BiPSTe2 (R3m)

This crystal was modelled from BiSbSTe2 (R3m; itself made from Bi2Te3 by substitution) by replacing Sb by P.

The geometry is from PBE+D3(BJ) (VASP, 450 eV cutoff) under symmetry constraints. Single-point runs followed with the hybrid HSE06 (VASP). Values from the machine-learned potential MACE-MPA-0+D3(BJ) follow a separate relaxation.

Computing times, on virtual CPUs of a shared server
Method | k-points | One run
PBE+D3(BJ) (VASP) | 7×7×7 | 60 s on 1 CPU
HSE06 (VASP) | 4×4×4 | 3.7 min on 4 CPUs
MACE-MPA-0+D3(BJ) | n/a | under 1 s on 1 CPU
One run is the wall time to compute the 5-atom cell from scratch, at fixed geometry with those k-points, plus any analysis of its bands, orbitals and charges, which differs between methods.

A machine-learned potential finds that this structure, once disturbed, distorts and gains at least 29 meV per atom. The HSE06 k-mesh misses a band edge, which was reached by a step of 0.10 eV along the PBE+D3(BJ) bands. Spin-orbit coupling is left out of the properties listed below, though the crystal holds Bi and Te. The formation energy's elemental references include orthorhombic P and the S8 molecule.

The crystal is trigonal, R3m (No. 160, hexagonal axes), with a = 3.996 Å, c = 28.231 Å. Its sites are S 3a (0, 0, 0.9915); P 3a (0, 0, 0.6080); Te 3a (0, 0, 0.7897), 3a (0, 0, 0.2231); Bi 3a (0, 0, 0.3877).

Property | Method and value
Band gap (eV) | HSE06 gives 0.05
Formation energy (eV/atom) | PBE+D3(BJ) gives −0.077, MACE-MPA-0+D3(BJ) gives −0.045
Volume per atom (Å³) | PBE+D3(BJ) gives 26.03, MACE-MPA-0+D3(BJ) gives 28.01
Bulk modulus (GPa) | PBE+D3(BJ) gives 42

G0W0@PBE in the program VASP has no result, as it needs a gap in the underlying bands, and they have none.

At 0 K, PBE+D3(BJ) finds no imaginary vibration at the zone centre, though MACE-MPA-0+D3(BJ) finds it unstable, with imaginary vibration at the zone centre (down to 52i cm⁻¹).